Relaxed structures: Ti4GaC2Se

Films of Ti4GaC2Se with (11-20) faces were cut to different thicknesses. Each has the bulk's composition, and bare surfaces. Indices refer to the conventional cell of the ordered crystal (P-6m2). The in-plane lattice was held at the bulk's, and all atoms relaxed.

Ti4GaC2Se (P-6m2), relaxed in r2SCAN+D3(BJ)-ATM:
{"group": "P-6m2", "cell": {"a": 3.156, "c": 12.436}, "sites": [["C", "2i", "2/3", "1/3", 0.2615], ["Ga", "1a", 0, 0, 0], ["Se", "1d", "1/3", "2/3", 0.5], ["Ti", "2g", 0, 0, 0.3526], ["Ti", "2h", "1/3", "2/3", 0.173]]}

The (11-20) surface of Ti4GaC2Se (P-6m2), 4.7 Å film, relaxed in r2SCAN:
24
Lattice="12.4853 0 0 0 5.4838 0 0 0 16.136" pbc="T T F"
Se 6.243 1.194 5.871
Ti 4.389 2.867 6.584
Ti 8.097 2.867 6.584
C 3.334 4.592 6.613
C 9.151 4.592 6.613
Ti 2.165 0.763 6.697
Ti 10.32 0.763 6.697
Ga 0 2.396 6.727
Ti 4.491 0.075 8.068
Ti 7.994 0.075 8.068
C 3.349 1.84 8.068
C 9.137 1.84 8.068
Ti 2.157 3.671 8.068
Ti 10.329 3.671 8.068
Se 6.243 3.751 8.068
Ga 0 5.334 8.068
Ti 2.165 0.763 9.439
Ti 10.32 0.763 9.439
Ga 0 2.396 9.409
C 3.334 4.592 9.523
C 9.151 4.592 9.523
Ti 4.389 2.867 9.552
Ti 8.097 2.867 9.552
Se 6.243 1.194 10.265

The (11-20) surface of Ti4GaC2Se (P-6m2), 4.7 Å film, relaxed in PBEsol:
24
Lattice="12.4158 0 0 0 5.4311 0 0 0 16.136" pbc="T T F"
Se 6.208 1.091 5.982
Ti 4.379 2.83 6.596
Ti 8.037 2.83 6.596
C 3.32 4.554 6.611
C 9.095 4.554 6.611
Ti 2.17 0.767 6.701
Ti 10.246 0.767 6.701
Ga 0 2.42 6.733
Ti 4.498 0.09 8.068
Ti 7.917 0.09 8.068
C 3.324 1.835 8.068
C 9.091 1.835 8.068
Ti 2.172 3.65 8.068
Se 6.208 3.681 8.068
Ti 10.244 3.65 8.068
Ga 0 5.283 8.068
Ti 2.17 0.767 9.435
Ti 10.246 0.767 9.435
Ga 0 2.42 9.403
Ti 4.379 2.83 9.54
Ti 8.037 2.83 9.54
C 3.32 4.554 9.525
C 9.095 4.554 9.525
Se 6.208 1.091 10.154

The (11-20) surface of Ti4GaC2Se (P-6m2), 4.7 Å film, relaxed in r2SCAN+D3(BJ)-ATM:
24
Lattice="12.4344 0 0 0 5.4669 0 0 0 16.136" pbc="T T F"
Se 6.217 1.168 5.883
Ti 4.369 2.855 6.577
Ti 8.065 2.855 6.577
C 3.319 4.579 6.613
C 9.115 4.579 6.613
Ti 2.16 0.768 6.69
Ti 10.275 0.768 6.69
Ga 0 2.398 6.726
Ti 4.48 0.073 8.068
Ti 7.954 0.073 8.068
C 3.337 1.838 8.068
C 9.097 1.838 8.068
Ti 2.144 3.661 8.068
Se 6.217 3.726 8.068
Ti 10.29 3.661 8.068
Ga 0 5.329 8.068
Ti 2.16 0.768 9.446
Ti 10.275 0.768 9.446
Ga 0 2.398 9.41
C 3.319 4.579 9.523
C 9.115 4.579 9.523
Ti 4.369 2.855 9.559
Ti 8.065 2.855 9.559
Se 6.217 1.168 10.253

The (11-20) surface of Ti4GaC2Se (P-6m2), 6.3 Å film, relaxed in r2SCAN:
32
Lattice="12.4853 0 0 0 5.4838 0 0 0 17.704" pbc="T T F"
Se 6.243 1.182 5.831
Ti 2.182 0.779 6.638
Ti 10.303 0.779 6.638
Ti 4.387 2.888 6.568
Ti 8.098 2.888 6.568
C 3.256 4.564 6.61
C 9.229 4.564 6.61
Ga 0 2.347 7.078
Ga 0 5.327 7.947
Ti 4.445 0.049 8.035
Ti 8.041 0.049 8.035
C 3.35 1.867 8.006
C 9.135 1.867 8.006
Se 6.243 3.718 8.013
Ti 2.179 3.672 8.129
Ti 10.306 3.672 8.129
Ti 2.179 0.93 9.575
Ti 10.306 0.93 9.575
Se 6.243 0.977 9.691
Ti 4.445 2.791 9.669
Ti 8.041 2.791 9.669
C 3.35 4.609 9.698
C 9.135 4.609 9.698
Ga 0 2.586 9.757
Ga 0 5.089 10.626
Ti 4.387 0.146 11.136
Ti 8.098 0.146 11.136
C 3.256 1.822 11.094
C 9.229 1.822 11.094
Ti 2.182 3.521 11.066
Ti 10.303 3.521 11.066
Se 6.243 3.924 11.873

The (11-20) surface of Ti4GaC2Se (P-6m2), 6.3 Å film, relaxed in PBEsol:
32
Lattice="12.4158 0 0 0 5.4311 0 0 0 17.704" pbc="T T F"
Se 6.208 1.095 5.965
Ti 2.175 0.783 6.65
Ti 10.241 0.783 6.65
Ti 4.375 2.855 6.604
Ti 8.041 2.855 6.604
C 3.232 4.523 6.616
C 9.184 4.523 6.616
Ga 0 2.346 7.092
Ga 0 5.277 7.941
Ti 4.434 0.056 8.031
Ti 7.981 0.056 8.031
C 3.323 1.857 8.022
C 9.092 1.857 8.022
Se 6.208 3.672 8.034
Ti 2.172 3.645 8.14
Ti 10.244 3.645 8.14
Ti 2.172 0.929 9.564
Ti 10.244 0.929 9.564
Se 6.208 0.956 9.67
Ti 4.434 2.772 9.673
Ti 7.981 2.772 9.673
C 3.323 4.572 9.682
C 9.092 4.572 9.682
Ga 0 2.562 9.763
Ga 0 5.062 10.612
Ti 4.375 0.14 11.1
Ti 8.041 0.14 11.1
C 3.232 1.807 11.088
C 9.184 1.807 11.088
Ti 2.175 3.498 11.054
Ti 10.241 3.498 11.054
Se 6.208 3.811 11.739

The (11-20) surface of Ti4GaC2Se (P-6m2), 6.3 Å film, relaxed in r2SCAN+D3(BJ)-ATM:
32
Lattice="12.4344 0 0 0 5.4669 0 0 0 17.704" pbc="T T F"
Se 6.217 1.155 5.852
Ti 2.171 0.782 6.637
Ti 10.263 0.782 6.637
Ti 4.368 2.874 6.567
Ti 8.066 2.874 6.567
C 3.242 4.551 6.61
C 9.192 4.551 6.61
Ga 0 2.347 7.082
Ti 4.432 0.051 8.033
Ti 8.002 0.051 8.033
C 3.336 1.864 8.01
C 9.098 1.864 8.01
Se 6.217 3.7 8.013
Ga 0 5.316 7.95
Ti 2.168 3.664 8.131
Ti 10.267 3.664 8.131
Ti 2.168 0.93 9.573
Ti 10.267 0.93 9.573
Se 6.217 0.967 9.691
Ti 4.432 2.784 9.671
Ti 8.002 2.784 9.671
C 3.336 4.597 9.694
C 9.098 4.597 9.694
Ga 0 2.582 9.754
Ga 0 5.081 10.622
Ti 4.368 0.141 11.137
Ti 8.066 0.141 11.137
C 3.242 1.818 11.094
C 9.192 1.818 11.094
Ti 2.171 3.516 11.067
Ti 10.263 3.516 11.067
Se 6.217 3.889 11.852

The (11-20) surface of Ti4GaC2Se (P-6m2), 7.8 Å film, relaxed in r2SCAN:
40
Lattice="12.4853 0 0 0 5.4838 0 0 0 19.2719" pbc="T T F"
Se 6.243 1.162 5.805
Ti 4.36 2.851 6.533
Ti 8.126 2.851 6.533
C 3.261 4.564 6.614
C 9.224 4.564 6.614
Ti 2.14 0.769 6.707
Ti 10.346 0.769 6.707
Ga 0 2.372 7.052
Se 6.243 3.693 7.924
Ti 4.459 0.039 7.989
Ti 8.027 0.039 7.989
C 3.344 1.852 8.017
C 9.141 1.852 8.017
Ti 2.192 3.663 8.115
Ti 10.293 3.663 8.115
Ga 0 5.387 8.222
Ti 2.222 0.936 9.636
Se 6.243 0.946 9.636
Ti 10.264 0.936 9.636
Ga 0 2.77 9.636
Ti 4.443 2.766 9.636
Ti 8.042 2.766 9.636
C 3.367 4.62 9.636
C 9.118 4.62 9.636
Ga 0 5.387 11.05
Ti 2.192 3.663 11.157
Ti 10.293 3.663 11.157
Ti 4.459 0.039 11.283
Ti 8.027 0.039 11.283
C 3.344 1.852 11.255
C 9.141 1.852 11.255
Se 6.243 3.693 11.348
Ga 0 2.372 12.22
Ti 2.14 0.769 12.565
Ti 10.346 0.769 12.565
Ti 4.36 2.851 12.739
Ti 8.126 2.851 12.739
C 3.261 4.564 12.658
C 9.224 4.564 12.658
Se 6.243 1.162 13.467

The (11-20) surface of Ti4GaC2Se (P-6m2), 7.8 Å film, relaxed in PBEsol:
40
Lattice="12.4158 0 0 0 5.4311 0 0 0 19.2719" pbc="T T F"
Se 6.208 1.081 5.938
Ti 4.346 2.816 6.573
Ti 8.07 2.816 6.573
C 3.243 4.523 6.626
C 9.173 4.523 6.626
Ti 2.13 0.767 6.722
Ti 10.286 0.767 6.722
Ga 0 2.389 7.05
Ti 4.449 0.045 7.997
Ti 7.967 0.045 7.997
C 3.313 1.837 8.038
C 9.103 1.837 8.038
Se 6.208 3.646 7.956
Ti 2.187 3.636 8.128
Ti 10.229 3.636 8.128
Ga 0 5.337 8.211
Ti 2.212 0.926 9.636
Se 6.208 0.931 9.636
Ti 10.204 0.926 9.636
Ga 0 2.748 9.636
Ti 4.424 2.74 9.636
Ti 7.992 2.74 9.636
C 3.347 4.578 9.636
C 9.069 4.578 9.636
Ti 2.187 3.636 11.144
Ti 10.229 3.636 11.144
Ga 0 5.337 11.061
C 3.313 1.837 11.234
C 9.103 1.837 11.234
Ti 4.449 0.045 11.275
Ti 7.967 0.045 11.275
Se 6.208 3.646 11.316
Ga 0 2.389 12.222
Ti 2.13 0.767 12.549
Ti 10.286 0.767 12.549
C 3.243 4.523 12.646
C 9.173 4.523 12.646
Ti 4.346 2.816 12.699
Ti 8.07 2.816 12.699
Se 6.208 1.081 13.334

The (11-20) surface of Ti4GaC2Se (P-6m2), 7.8 Å film, relaxed in r2SCAN+D3(BJ)-ATM:
40
Lattice="12.4344 0 0 0 5.4669 0 0 0 19.2719" pbc="T T F"
Se 6.217 1.138 5.828
Ti 4.342 2.84 6.538
Ti 8.093 2.84 6.538
C 3.245 4.55 6.615
C 9.189 4.55 6.615
Ti 2.127 0.769 6.708
Ti 10.308 0.769 6.708
Ga 0 2.372 7.056
Se 6.217 3.677 7.93
Ti 4.444 0.04 7.99
Ti 7.99 0.04 7.99
C 3.328 1.848 8.022
C 9.106 1.848 8.022
Ti 2.179 3.654 8.119
Ti 10.255 3.654 8.119
Ga 0 5.373 8.226
Ti 2.209 0.935 9.636
Se 6.217 0.94 9.636
Ti 10.225 0.935 9.636
Ga 0 2.761 9.636
Ti 4.428 2.758 9.636
Ti 8.006 2.758 9.636
C 3.353 4.608 9.636
C 9.081 4.608 9.636
Ga 0 5.373 11.046
Ti 2.179 3.654 11.153
Ti 10.255 3.654 11.153
Ti 4.444 0.04 11.282
Ti 7.99 0.04 11.282
C 3.328 1.848 11.25
C 9.106 1.848 11.25
Se 6.217 3.677 11.341
Ga 0 2.372 12.216
Ti 2.127 0.769 12.564
Ti 10.308 0.769 12.564
Ti 4.342 2.84 12.734
Ti 8.093 2.84 12.734
C 3.245 4.55 12.657
C 9.189 4.55 12.657
Se 6.217 1.138 13.444
